Relaxed structures: In3Al4P4Sb3

One point defect at a time was put into In3Al4P4Sb3: Al vacancy (site 2 of 4); Sb vacancy (site 2 of 3); Al interstitial. The perfect cell has 42 atoms. Its lattice was held, and the atoms relaxed.

In3Al4P4Sb3 (R3m), relaxed in PBEsol:
{"group": "R3m", "cell": {"a": 4.153, "c": 72.705}, "sites": [["Al", "3a", 0, 0, 0.0032], ["Al", "3a", 0, 0, 0.1421], ["Al", "3a", 0, 0, 0.7114], ["Al", "3a", 0, 0, 0.8503], ["In", "3a", 0, 0, 0.2927], ["In", "3a", 0, 0, 0.4316], ["In", "3a", 0, 0, 0.5707], ["P", "3a", 0, 0, 0.0358], ["P", "3a", 0, 0, 0.1748], ["P", "3a", 0, 0, 0.3276], ["P", "3a", 0, 0, 0.4665], ["Sb", "3a", 0, 0, 0.6087], ["Sb", "3a", 0, 0, 0.7477], ["Sb", "3a", 0, 0, 0.8867]]}

A neutral Al vacancy (site 2 of 4) in In3Al4P4Sb3 (R3m), 42-atom cell, relaxed in PBEsol:
41
Lattice="0 7.1929 0 6.2292 -3.5964 0 -2.0764 -1.1988 -24.2351" pbc="T T T"
Al 2.076 -1.199 -23.983
Al 0 2.398 -23.994
Al 4.153 2.398 -23.994
P 2.076 -1.199 -21.59
P 0.001 2.397 -21.598
P 4.153 2.399 -21.598
Al -0.001 0.001 -20.924
Al 4.154 0.001 -20.929
Al 2.077 3.595 -20.924
Sb -0.001 0 -18.256
Sb 4.153 0 -18.262
Sb 2.076 3.596 -18.256
In 4.152 -2.395 -16.976
In 2.078 1.197 -16.976
In -0.002 4.794 -16.977
P 4.152 -2.398 -14.428
P 2.076 1.198 -14.428
P 0 4.795 -14.429
Al 2.081 -1.196 -13.764
Al -0.005 2.401 -13.766
Al 4.153 2.391 -13.766
P 2 -1.243 -11.388
P 0.078 2.354 -11.39
P 4.154 2.487 -11.39
Al 0.001 0.001 -10.618
Al 2.077 3.597 -10.618
Sb 4.159 0.004 -10.281
Sb -0.002 0.004 -7.953
Sb 2.078 3.593 -7.953
In 4.149 -1.765 -7.19
In 2.622 0.879 -7.19
In -0.548 4.479 -7.208
Sb 4.153 -2.458 -4.337
Sb 2.024 1.229 -4.337
Sb 0.051 4.825 -4.349
In 2.149 -1.157 -2.982
In 4.156 2.308 -2.982
In -0.076 2.445 -2.982
P 2.075 -1.199 -0.417
P 0.001 2.398 -0.417
P 4.153 2.398 -0.417

A neutral Al vacancy (site 2 of 4) in In3Al4P4Sb3 (R3m), 42-atom cell, relaxed in r2SCAN:
41
Lattice="0 7.2319 0 6.263 -3.6159 0 -2.0877 -1.2053 -24.3251" pbc="T T T"
Al 2.087 -1.206 -24.058
Al 0 2.41 -24.065
Al 4.175 2.411 -24.065
P 2.087 -1.206 -21.666
P 0.001 2.41 -21.67
P 4.175 2.411 -21.67
Al -0.001 0.001 -20.992
Al 4.176 0.001 -20.997
Al 2.088 3.615 -20.992
Sb 0 0 -18.326
Sb 4.176 0 -18.333
Sb 2.088 3.616 -18.326
In 4.175 -2.407 -17.069
In 2.091 1.203 -17.069
In -0.002 4.82 -17.069
P 4.175 -2.408 -14.506
P 2.09 1.204 -14.506
P -0.002 4.82 -14.507
Al 2.09 -1.204 -13.843
Al -0.002 2.412 -13.845
Al 4.175 2.408 -13.845
P 2.001 -1.256 -11.464
P 0.088 2.361 -11.466
P 4.176 2.512 -11.466
Al 0.001 0 -10.673
Al 2.088 3.616 -10.673
Sb 4.179 0.002 -10.402
Sb -0.003 0.001 -8.004
Sb 2.087 3.613 -8.004
In 4.171 -1.796 -7.164
In 2.618 0.895 -7.164
In -0.534 4.513 -7.173
Sb 4.175 -2.452 -4.305
Sb 2.052 1.226 -4.305
Sb 0.037 4.843 -4.311
In 2.144 -1.173 -2.976
In 4.178 2.344 -2.978
In -0.056 2.446 -2.978
P 2.085 -1.207 -0.403
P 0.002 2.41 -0.405
P 4.176 2.412 -0.405

A neutral Sb vacancy (site 2 of 3) in In3Al4P4Sb3 (R3m), 42-atom cell, relaxed in PBEsol:
41
Lattice="0 7.1929 0 6.2292 -3.5964 0 -2.0764 -1.1988 -24.2351" pbc="T T T"
Al 2.082 -1.189 -24.016
Al 0.002 2.4 -24.021
Al 4.15 2.408 -24.021
P 2.087 -1.186 -21.622
P 0.018 2.404 -21.628
P 4.162 2.42 -21.628
Al 0.014 0.013 -20.96
Al 4.172 0.017 -20.976
Al 2.089 3.611 -20.96
Sb 0.041 0.036 -18.293
Sb 4.226 0.048 -18.31
Sb 2.123 3.624 -18.293
In 4.193 -2.344 -17.009
In 2.138 1.217 -17.009
In 0.068 4.841 -16.981
P 4.223 -2.334 -14.478
P 2.161 1.238 -14.478
P 0.087 4.852 -14.448
Al 0.087 2.439 -13.818
Al 4.226 2.462 -13.818
Al 2.166 -1.141 -13.731
P 0.101 2.434 -11.465
P 4.23 2.477 -11.465
P 2.176 -1.135 -11.328
Al 4.298 0.09 -10.758
Al 0.052 0.073 -10.691
Al 2.16 3.615 -10.691
In 5.249 0.639 -8.262
Sb -0.264 -0.116 -8.017
Sb 1.838 3.436 -8.017
In 3.853 -1.946 -7.032
In 2.312 0.723 -7.032
Sb 0.012 4.808 -4.664
Sb 4.108 -2.428 -4.208
Sb 2.022 1.185 -4.208
In 1.925 -1.28 -2.962
In 4.277 2.256 -3.019
In -0.066 2.585 -3.019
P 0.001 2.415 -0.45
P 4.163 2.399 -0.45
P 2.064 -1.2 -0.41

A neutral Sb vacancy (site 2 of 3) in In3Al4P4Sb3 (R3m), 42-atom cell, relaxed in r2SCAN:
41
Lattice="0 7.2319 0 6.263 -3.6159 0 -2.0877 -1.2053 -24.3251" pbc="T T T"
Al 2.095 -1.194 -24.083
Al 0.003 2.416 -24.085
Al 4.176 2.42 -24.085
P 2.103 -1.19 -21.691
P 0.02 2.421 -21.695
P 4.189 2.433 -21.695
Al 0.018 0.016 -21.023
Al 4.198 0.019 -21.034
Al 2.105 3.633 -21.023
Sb 0.043 0.037 -18.359
Sb 4.244 0.046 -18.371
Sb 2.135 3.645 -18.359
In 4.218 -2.36 -17.09
In 2.147 1.226 -17.09
In 0.067 4.866 -17.068
P 4.247 -2.347 -14.549
P 2.173 1.245 -14.549
P 0.088 4.879 -14.524
Al 0.088 2.453 -13.888
Al 4.251 2.475 -13.888
Al 2.178 -1.147 -13.8
P 0.107 2.451 -11.537
P 4.258 2.493 -11.537
P 2.192 -1.139 -11.393
Al 0.053 0.083 -10.762
Al 4.331 0.096 -10.819
Al 2.18 3.629 -10.762
In 5.303 0.658 -8.326
Sb -0.281 -0.093 -8.087
Sb 1.861 3.429 -8.087
In 3.838 -1.979 -7.042
In 2.287 0.707 -7.042
Sb -0.005 4.825 -4.587
Sb 4.127 -2.432 -4.205
Sb 2.04 1.184 -4.205
In 1.944 -1.282 -2.955
In 4.275 2.294 -3.007
In -0.056 2.565 -3.007
P 2.078 -1.204 -0.395
P 0.003 2.425 -0.43
P 4.184 2.415 -0.43

A neutral Al interstitial in In3Al4P4Sb3 (R3m), 42-atom cell, relaxed in PBEsol:
43
Lattice="0 7.1929 0 6.2292 -3.5964 0 -2.0764 -1.1988 -24.2351" pbc="T T T"
Al 0.047 2.146 -23.976
Al 2.119 -1.432 -23.92
Al -2.024 5.762 -23.924
P 0.061 2.191 -21.59
P 2.134 -1.416 -21.545
P 4.208 2.183 -21.549
Al 0.059 -0.199 -20.955
Al 4.218 -0.209 -20.955
Al 2.135 3.388 -20.945
Sb 0.109 -0.06 -18.308
Sb 4.288 -0.078 -18.309
Sb 2.19 3.515 -18.296
In 4.263 -2.459 -17.018
In 2.208 1.117 -17.035
In 0.127 4.747 -17.025
P 4.305 -2.372 -14.503
P 2.239 1.207 -14.523
P 0.156 4.826 -14.509
Al 0.175 2.426 -13.909
Al 4.304 2.43 -13.874
Al 2.232 -1.17 -13.832
P 0.179 2.466 -11.57
P 2.238 -1.155 -11.455
P 4.328 2.461 -11.52
Al 4.341 0.084 -10.886
Al 0.156 0.122 -10.834
Al 2.253 3.593 -10.818
In 2.227 1.144 -8.677
Sb 5.228 -2.578 -8.454
Sb 5.379 0.417 -8.396
Sb 2.198 4.504 -8.234
In 5.368 2.681 -6.227
In 4.362 -0.8 -5.89
Al 2.151 3.145 -5.861
Sb 1.777 0.49 -5.826
Sb 0.163 4.185 -4.197
Sb 3.893 4.166 -3.966
In 1.995 -0.937 -2.893
In 0.298 1.55 -2.868
In 3.84 1.453 -2.831
P 4.213 2.143 -0.317
P 0.031 2.152 -0.316
P 2.116 5.759 -0.322
